Relaxed structures: Pt2Si3

In Pt2Si3, every Pt atom was replaced by Ni, Ge, Ru or Pd. Each began in the structure of Pt2Si3, and the atoms and the lattice relaxed within its symmetry.

Pt2Si3 (P63/mmc), relaxed in PBEsol (our DFT code):
{"group": "P6_3/mmc", "cell": {"a": 3.903, "c": 11.974}, "sites": [["Pt", "4f", "1/3", "2/3", 0.1374], ["Si", "2b", 0, 0, 0.25], ["Si", "4f", "1/3", "2/3", 0.5654]]}

Pt2Si3 (P63/mmc), relaxed in rMS-RPBEl (VASP):
{"group": "P6_3/mmc", "cell": {"a": 3.912, "c": 11.967}, "sites": [["Pt", "4f", "1/3", "2/3", 0.1376], ["Si", "2b", 0, 0, 0.25], ["Si", "4f", "1/3", "2/3", 0.5658]]}

Pt2Si3 (P63/mmc), relaxed in rev-vdW-DF2 (CP2K):
{"group": "P6_3/mmc", "cell": {"a": 3.939, "c": 12.082}, "sites": [["Pt", "4f", "1/3", "2/3", 0.1372], ["Si", "2b", 0, 0, 0.25], ["Si", "4f", "1/3", "2/3", 0.5659]]}

Ni2Si3 (P63/mmc), relaxed in PBEsol (our DFT code):
{"group": "P6_3/mmc", "cell": {"a": 3.651, "c": 11.063}, "sites": [["Ni", "4f", "1/3", "2/3", 0.143], ["Si", "2b", 0, 0, 0.25], ["Si", "4f", "1/3", "2/3", 0.5654]]}

Ni2Si3 (P63/mmc), relaxed in AM05 (VASP):
{"group": "P6_3/mmc", "cell": {"a": 3.644, "c": 11.038}, "sites": [["Ni", "4f", "1/3", "2/3", 0.1432], ["Si", "2b", 0, 0, 0.25], ["Si", "4f", "1/3", "2/3", 0.5655]]}

Ge2Si3 (P63/mmc), unstable to distortion according to a learned potential, relaxed in PBEsol (our DFT code):
{"group": "P6_3/mmc", "cell": {"a": 3.624, "c": 15.682}, "sites": [["Ge", "4f", "1/3", "2/3", 0.1548], ["Si", "2b", 0, 0, 0.25], ["Si", "4f", "1/3", "2/3", 0.5376]]}

Ge2Si3 (P63/mmc), unstable to distortion according to a learned potential, relaxed in AM05 (VASP):
{"group": "P6_3/mmc", "cell": {"a": 3.614, "c": 15.701}, "sites": [["Ge", "4f", "1/3", "2/3", 0.1543], ["Si", "2b", 0, 0, 0.25], ["Si", "4f", "1/3", "2/3", 0.5377]]}

Ge2Si3 (P63/mmc), unstable to distortion according to a learned potential, relaxed in r2SCAN (our DFT code):
{"group": "P6_3/mmc", "cell": {"a": 3.683, "c": 15.765}, "sites": [["Ge", "4f", "1/3", "2/3", 0.1587], ["Si", "2b", 0, 0, 0.25], ["Si", "4f", "1/3", "2/3", 0.5334]]}

Ge2Si3 (P63/mmc), unstable to distortion according to a learned potential, relaxed in rMS-RPBEl (VASP):
{"group": "P6_3/mmc", "cell": {"a": 3.665, "c": 15.781}, "sites": [["Ge", "4f", "1/3", "2/3", 0.1566], ["Si", "2b", 0, 0, 0.25], ["Si", "4f", "1/3", "2/3", 0.5344]]}

Ge2Si3 (P63/mmc), unstable to distortion according to a learned potential, relaxed in HSE06 (our DFT code):
{"group": "P6_3/mmc", "cell": {"a": 3.675, "c": 15.747}, "sites": [["Ge", "4f", "1/3", "2/3", 0.1584], ["Si", "2b", 0, 0, 0.25], ["Si", "4f", "1/3", "2/3", 0.5336]]}

Ru2Si3 (P63/mmc), unstable to distortion according to a learned potential, relaxed in PBEsol (our DFT code):
{"group": "P6_3/mmc", "cell": {"a": 3.638, "c": 12.732}, "sites": [["Ru", "4f", "1/3", "2/3", 0.1401], ["Si", "2b", 0, 0, 0.25], ["Si", "4f", "1/3", "2/3", 0.5538]]}

Ru2Si3 (P63/mmc), unstable to distortion according to a learned potential, relaxed in AM05 (VASP):
{"group": "P6_3/mmc", "cell": {"a": 3.633, "c": 12.723}, "sites": [["Ru", "4f", "1/3", "2/3", 0.1405], ["Si", "2b", 0, 0, 0.25], ["Si", "4f", "1/3", "2/3", 0.5535]]}

Ru2Si3 (P63/mmc), unstable to distortion according to a learned potential, relaxed in r2SCAN (our DFT code):
{"group": "P6_3/mmc", "cell": {"a": 3.649, "c": 12.784}, "sites": [["Ru", "4f", "1/3", "2/3", 0.1394], ["Si", "2b", 0, 0, 0.25], ["Si", "4f", "1/3", "2/3", 0.5531]]}

Ru2Si3 (P63/mmc), unstable to distortion according to a learned potential, relaxed in rMS-RPBEl (VASP):
{"group": "P6_3/mmc", "cell": {"a": 3.652, "c": 12.78}, "sites": [["Ru", "4f", "1/3", "2/3", 0.1404], ["Si", "2b", 0, 0, 0.25], ["Si", "4f", "1/3", "2/3", 0.5536]]}

Ru2Si3 (P63/mmc), unstable to distortion according to a learned potential, relaxed in HSE06 (our DFT code):
{"group": "P6_3/mmc", "cell": {"a": 3.624, "c": 12.774}, "sites": [["Ru", "4f", "1/3", "2/3", 0.1389], ["Si", "2b", 0, 0, 0.25], ["Si", "4f", "1/3", "2/3", 0.5538]]}

Pd2Si3 (P63/mmc), relaxed in AM05 (VASP):
{"group": "P6_3/mmc", "cell": {"a": 3.847, "c": 12.072}, "sites": [["Pd", "4f", "1/3", "2/3", 0.1409], ["Si", "2b", 0, 0, 0.25], ["Si", "4f", "1/3", "2/3", 0.5605]]}

Pd2Si3 (P63/mmc), relaxed in rMS-RPBEl (VASP):
{"group": "P6_3/mmc", "cell": {"a": 3.869, "c": 12.118}, "sites": [["Pd", "4f", "1/3", "2/3", 0.1406], ["Si", "2b", 0, 0, 0.25], ["Si", "4f", "1/3", "2/3", 0.5608]]}

Pd2Si3 (P63/mmc), relaxed in HSEsol (our DFT code):
{"group": "P6_3/mmc", "cell": {"a": 3.828, "c": 12.05}, "sites": [["Pd", "4f", "1/3", "2/3", 0.1409], ["Si", "2b", 0, 0, 0.25], ["Si", "4f", "1/3", "2/3", 0.5596]]}

Pd2Si3 (P63/mmc), relaxed in rev-vdW-DF2 (CP2K):
{"group": "P6_3/mmc", "cell": {"a": 3.9, "c": 12.266}, "sites": [["Pd", "4f", "1/3", "2/3", 0.1407], ["Si", "2b", 0, 0, 0.25], ["Si", "4f", "1/3", "2/3", 0.5606]]}

Ni2Si3 (P63/mmc), held on the lattice of Pt2Si3, relaxed in PBEsol (our DFT code):
{"group": "P6_3/mmc", "cell": {"a": 3.903, "c": 11.974}, "sites": [["Ni", "4f", "1/3", "2/3", 0.1415], ["Si", "2b", 0, 0, 0.25], ["Si", "4f", "1/3", "2/3", 0.5627]]}

Ni2Si3 (P63/mmc), held on the lattice of Pt2Si3, relaxed in AM05 (VASP):
{"group": "P6_3/mmc", "cell": {"a": 3.894, "c": 11.948}, "sites": [["Ni", "4f", "1/3", "2/3", 0.1417], ["Si", "2b", 0, 0, 0.25], ["Si", "4f", "1/3", "2/3", 0.5625]]}

Ni2Si3 (P63/mmc), held on the lattice of Pt2Si3, relaxed in r2SCAN (our DFT code):
{"group": "P6_3/mmc", "cell": {"a": 3.909, "c": 12.014}, "sites": [["Ni", "4f", "1/3", "2/3", 0.1413], ["Si", "2b", 0, 0, 0.25], ["Si", "4f", "1/3", "2/3", 0.5605]]}

Ni2Si3 (P63/mmc), held on the lattice of Pt2Si3, relaxed in rMS-RPBEl (VASP):
{"group": "P6_3/mmc", "cell": {"a": 3.912, "c": 11.967}, "sites": [["Ni", "4f", "1/3", "2/3", 0.1421], ["Si", "2b", 0, 0, 0.25], ["Si", "4f", "1/3", "2/3", 0.5627]]}

Ni2Si3 (P63/mmc), held on the lattice of Pt2Si3, relaxed in HSE06 (our DFT code):
{"group": "P6_3/mmc", "cell": {"a": 3.897, "c": 11.985}, "sites": [["Ni", "4f", "1/3", "2/3", 0.1411], ["Si", "2b", 0, 0, 0.25], ["Si", "4f", "1/3", "2/3", 0.5609]]}
